Relaxed structures: Ga5AlN6

The amount of O in Ga5AlN6 was varied, by putting it in place of one N atom (site 6 of 6) in cells of 36 and 12 atoms. In each cell the atoms and the lattice relaxed.

O substituting for N (site 6 of 6) in Ga5AlN6 (P3m1), 5.56% O, relaxed in PBEsol (VASP):
{"group": "P31m", "cell": {"a": 5.506, "c": 15.555}, "sites": [["Al", "1a", 0, 0, 0.0004], ["Al", "2b", "1/3", "2/3", 0.0015], ["Ga", "1a", 0, 0, 0.3318], ["Ga", "1a", 0, 0, 0.6617], ["Ga", "2b", "1/3", "2/3", 0.3312], ["Ga", "2b", "1/3", "2/3", 0.6667], ["Ga", "3c", 0, 0.3328, 0.1648], ["Ga", "3c", 0, 0.3344, 0.4982], ["Ga", "3c", 0, 0.3427, 0.8377], ["N", "1a", 0, 0, 0.1221], ["N", "1a", 0, 0, 0.4578], ["N", "2b", "1/3", "2/3", 0.1228], ["N", "2b", "1/3", "2/3", 0.457], ["N", "2b", "1/3", "2/3", 0.7934], ["N", "3c", 0, 0.333, 0.2902], ["N", "3c", 0, 0.3338, 0.9634], ["N", "3c", 0, 0.3346, 0.625], ["O", "1a", 0, 0, 0.7933]]}

O substituting for N (site 6 of 6) in Ga5AlN6 (P3m1), 16.7% O, relaxed in PBEsol (VASP):
12
Lattice="3.1831 0 0 -1.5915 2.7566 0 0 0 15.7651" pbc="T T T"
Al 0 1.838 0.093
N 0 1.838 1.993
Ga 1.592 0.919 2.631
N 1.592 0.919 4.593
Ga 0 1.838 5.219
N 0 1.838 7.184
Ga 1.592 0.919 7.808
N 1.592 0.919 9.781
Ga 0 1.838 10.397
O 0 1.838 12.374
Ga 1.592 0.919 13.281
N 1.592 0.919 15.296
